Crystal record: Pb3Cd2SeTe4 (I4mm)

This crystal was modelled from Pb3Sn2SeTe4 (I4mm; itself made from Pb5SeTe4 by substitution) by replacing Sn by Cd.

PBEsol: plane-wave DFT, gave the structure
PET-OMat-S: machine-learned potential, relaxed for itself
r2SCAN+rVV10: meta-GGA DFT, relaxed for itself

Computing times, on virtual CPUs of a shared Intel Xeon (Granite Rapids) server
Method | k-points | One run
PBEsol | 6×6×6 | 3.4 min on 1 CPU
r2SCAN+rVV10 | 6×6×6 | 1.9 min on 2 CPUs
PET-OMat-S | n/a | under 1 s on 1 CPU
One run is the wall time to compute the 10-atom cell from scratch, at fixed geometry with those k-points, plus any analysis of its bands, orbitals and charges, which differs between methods.

A machine-learned potential finds that this structure, once disturbed, distorts and gains at least 9 meV per atom. Spin-orbit coupling is left out of the properties listed below, though the crystal holds Pb and Te.

The crystal is tetragonal (I4mm). Its primitive cell in extended XYZ format, in Å:
10
Lattice="0 -4.4183 0 -4.4183 0 0 2.2091 -2.2091 -15.3377" pbc="T T T"
Se 0 -4.418 -15.156
Cd -2.209 -2.209 -9.221
Cd 0 -4.418 -12.343
Te 0 -4.418 -3.086
Te -2.209 -2.209 -6.254
Te 0 -4.418 -9.404
Te -2.209 -2.209 -12.143
Pb -2.209 -2.209 -2.917
Pb 0 -4.418 -6.276
Pb -2.209 -2.209 -15.227

Method | Band gap (eV) | Formation energy (eV/atom) | Volume per atom (Å³)
PBEsol | 0.00 | −0.336 | 29.94
PET-OMat-S | n/a | −0.370 | 31.82
r2SCAN+rVV10 | 0.19 | −0.466 | 30.58

It has no band gap in PBEsol.

At 0 K, PET-OMat-S finds it unstable, with imaginary vibration at the zone centre (down to 32i cm⁻¹).